Crystal record: TiMo2Nb3C3 (R3)

TiMo2Nb3C3 was modelled from TiTa2Nb3C3 (R3; itself made from Nb2C by substitution) by replacing Ta by Mo.

How was it computed?
Structure relaxed by r2SCAN in a DFT program. Relaxed separately: the hybrid HSE06.

Computing times, on virtual CPUs of a shared AMD EPYC server
Method | k-points | One run
r2SCAN | 7×7×7 | 51 s on 1 CPU
r2SCAN+SOC | 7×7×7 | 2 min on 1 CPU
HSE06 | 7×7×7 | 64 s on 6 CPUs
HSE12 | 7×7×7 | 69 s on 6 CPUs
One run is the wall time to compute the 9-atom cell from scratch, at fixed geometry with those k-points, plus any analysis of its bands, orbitals and charges, which differs between methods.

The formation energy's elemental references include diamond-cubic C. The resistivity is only the part that phonons cause in a perfect, ordered crystal, by the Boltzmann equation with harmonic phonons and no thermal expansion. In tests, half of 74 compounds measured 1.1 to 2 times r2SCAN's value, or 1.2 to 2.1 times PBEsol's, in part from their defects. A quarter measured more, carbides often several times as much, and a few about a third less than was computed. The mean over directions is the inverse of the mean conductivity, and is near a polycrystal's value. HSE06 tends to make a metal's bands too wide and its moments too large, so a GGA is often nearer to measurement.

What does the calculation predict?
Formation energy (eV/atom): r2SCAN gives −0.514, HSE06 gives −0.534
Volume per atom (Å³): r2SCAN gives 13.32, HSE06 gives 13.10
Resistivity from phonons at 300 K (mean over directions), in μΩ cm: r2SCAN gives 34.8

It has no band gap in r2SCAN, and the states at the Fermi level are mainly Nb d and Mo d. It has none in HSE06 or HSE12 either.

What is known of its stability?
At 0 K, r2SCAN finds no imaginary vibration in a supercell of 72 atoms.

Where are the atoms?
The crystal is trigonal (R3). Its primitive cell in extended XYZ format, in Å:
9
Lattice="2.6743 1.544 4.8404 -2.6743 1.544 4.8404 0 -3.088 4.8404" pbc="T T T"
C -0.888 1.544 4.87
C 1.781 -0.003 4.87
C -0.893 -1.541 4.87
Ti 0 0 6.071
Nb 0.89 -1.559 8.458
Nb 0.905 1.55 8.458
Nb -1.795 0.009 8.458
Mo 0 0 10.87
Mo 0 0 1.161